Crystal record: Mg3Pt4Ga (P4/mmm)

This crystal was modelled from Mg3Rh4Al (P4/mmm) by replacing Al by Ga, then replacing Rh by Pt.

Method
The geometry is from PBEsol (our DFT code, 420 eV cutoff) under symmetry constraints. Values from the machine-learned potential MACE-MPA-0 and r2SCAN (our DFT code) follow a separate relaxation.

Computing times, on virtual CPUs of a shared AMD EPYC server
Method | k-points | One run
PBEsol (our DFT code) | 12×12×3 | 34 s on 1 CPU
r2SCAN (our DFT code) | 12×12×3 | 29 s on 1 CPU
rMS-RPBEl (VASP) | 12×12×3 | not given
MACE-MPA-0 | n/a | under 1 s on 1 CPU
One run is the wall time to compute the 8-atom cell from scratch, at fixed geometry with those k-points, plus any analysis of its bands, orbitals and charges, which differs between methods.

The density of states is a broadened average over interpolated bands, and can be 20% or more from the value at the Fermi level itself.

Structure
data_Mg3Pt4Ga
_symmetry_space_group_name_H-M 'P4/mmm'
_symmetry_Int_Tables_number 123
_cell_length_a 2.927
_cell_length_b 2.927
_cell_length_c 14.178
_cell_angle_alpha 90
_cell_angle_beta 90
_cell_angle_gamma 90
loop_
_atom_site_label
_atom_site_fract_x
_atom_site_fract_y
_atom_site_fract_z
Mg1 0 0 0
Mg2 0 0 0.251
Ga1 0 0 0.5
Pt1 0.5 0.5 0.1257
Pt2 0.5 0.5 0.386

Properties
Property | PBEsol | MACE-MPA-0 | r2SCAN
Formation energy (eV/atom) | −0.772 | −0.805 | −0.840
Volume per atom (Å³) | 15.18 | 15.63 | 15.31
Bulk modulus (GPa) | 147 | 130 | 147
Density of states at E_F (states/eV per atom) | 0.27 | n/a | 0.25
Shear modulus (GPa) | 59 | 54 | 56
Debye temperature from elasticity (K) | 290 | 280 | 285
Highest phonon at Γ (cm⁻¹) | 318 | 285 | 319

It has no band gap in PBEsol.

Stability
At 0 K, PBEsol finds no imaginary vibration at the zone centre.